Computed properties of Ca2CeWS6 (P4/mmm)

Ca2CeWS6 was modelled from Ba2CeMoO6 (P4/mmm; itself made from BaCeO3 by substitution) by replacing O by S, then replacing Mo by W, then replacing Ba by Ca.

How was it computed?
VASP relaxed the cell in PBEsol, with PBE PAW potentials (S, Ca_sv, Ce, W_sv), a 500 eV cutoff, Gaussian smearing of 0.1 eV. A copy was also relaxed with the machine-learned potential SevenNet-0.

Computing times, on virtual CPUs of a shared server
Method | k-points | One run
PBEsol (VASP) | 7×7×3 | 2.9 min on 8 CPUs
r2SCAN (VASP) | 7×7×3 | 30 min on 2 CPUs
SevenNet-0 | n/a | under 1 s on 1 CPU
One run is the wall time to compute the 10-atom cell from scratch, at fixed geometry with those k-points, plus any analysis of its bands, orbitals and charges, which differs between methods.

A machine-learned potential finds that this structure, once disturbed, distorts and gains at least 318 meV per atom. The density of states is a broadened average over interpolated bands, and can be 20% or more from the value at the Fermi level itself. In a related crystal, the spin moment per atom and density of states at E_F still moved on a denser k-mesh. The formation energy's elemental references include the S8 molecule. The spins were started parallel, and another order may lie lower.

Where are the atoms?
The crystal is tetragonal (P4/mmm). Its primitive cell in JSON:
{"lattice_angstrom": [[4.9569, 0.0, 0.0], [0.0, 4.9569, 0.0], [0.0, 0.0, 9.8894]], "species": ["S", "S", "S", "S", "S", "S", "W", "Ca", "Ca", "Ce"], "fractional": [[0.5, 0.0, 0.0], [0.0, 0.5, 0.0], [0.0, 0.0, 0.2339], [0.5, 0.0, 0.5], [0.0, 0.5, 0.5], [0.0, 0.0, 0.7661], [0.0, 0.0, 0.0], [0.5, 0.5, 0.2116], [0.5, 0.5, 0.7884], [0.0, 0.0, 0.5]]}

What does the calculation predict?
Property | PBEsol | SevenNet-0
Formation energy (eV/atom) | −1.055 | −1.072
Spin moment per atom (μB) | 0.10 | n/a
Volume per atom (Å³) | 24.30 | 25.35
Density of states at E_F (states/eV per atom) | 0.49 | n/a

It has no band gap in PBEsol, and the states at the Fermi level are mainly W d.

What is known of its stability?
At 0 K, SevenNet-0 finds it unstable, with imaginary vibration at the zone centre (down to 134i cm⁻¹).